Computed properties of TlInHfZrO6 (Cm)

This crystal was built from TlGaZr2O6 (Amm2; itself made from PbZrO3 by substitution) by replacing Ga by Al, then replacing Al by In, then replacing 50% of the Zr by Hf in an ordered pattern.

How was it computed?
We optimised the atoms and lattice with plane-wave PBEsol in VASP, keeping the symmetry. We then ran the hybrid PBE0@PBE (GPAW) on the result. For comparison we relaxed it with the machine-learned potential MACE-MPA-0.

Computing times, on virtual CPUs of a shared server
Method | k-points | One run
PBEsol (VASP) | 4×6×6 | not given
r2SCAN (VASP) | 4×6×6 | not given
PBE0@PBE (GPAW) | 2×3×3 | 2.8 min on 4 CPUs
MACE-MPA-0 | n/a | under 1 s on 1 CPU
One run is the wall time to compute the 10-atom cell from scratch, at fixed geometry with those k-points, plus any analysis of its bands, orbitals and charges, which differs between methods.

The PBE0@PBE k-mesh misses a band edge, which was reached by a step of 0.08 eV along the PBEsol bands. Spin-orbit coupling is left out of the properties listed below, though the crystal holds Tl.

Where are the atoms?
data_TlInHfZrO6
_symmetry_space_group_name_H-M 'Cm'
_symmetry_Int_Tables_number 8
_cell_length_a 9.034
_cell_length_b 6.085
_cell_length_c 7.16
_cell_angle_alpha 90
_cell_angle_beta 90.35
_cell_angle_gamma 90
loop_
_atom_site_label
_atom_site_fract_x
_atom_site_fract_y
_atom_site_fract_z
O1 0.1536 0.2401 0.2116
O2 0.4158 0 0.0025
O3 0.1519 0.2393 0.7909
O4 0.4595 0 0.496
In1 0.1807 0 0.0021
Hf1 0.5364 0 0.2388
Zr1 0.5341 0 0.7589
Tl1 0.0487 0 0.4967

What does the calculation predict?
Band gap (eV): PBEsol gives 2.70, PBE0@PBE gives 4.61
Formation energy (eV/atom): PBEsol gives −2.347, MACE-MPA-0 gives −2.447
Volume per atom (Å³): PBEsol gives 19.68, MACE-MPA-0 gives 20.85
Bulk modulus (GPa): MACE-MPA-0 gives 44

In PBEsol the gap is indirect; the valence edge is mainly O p and Tl s.

What is known of its stability?
At 0 K, MACE-MPA-0 finds a vibration that is very soft or unstable.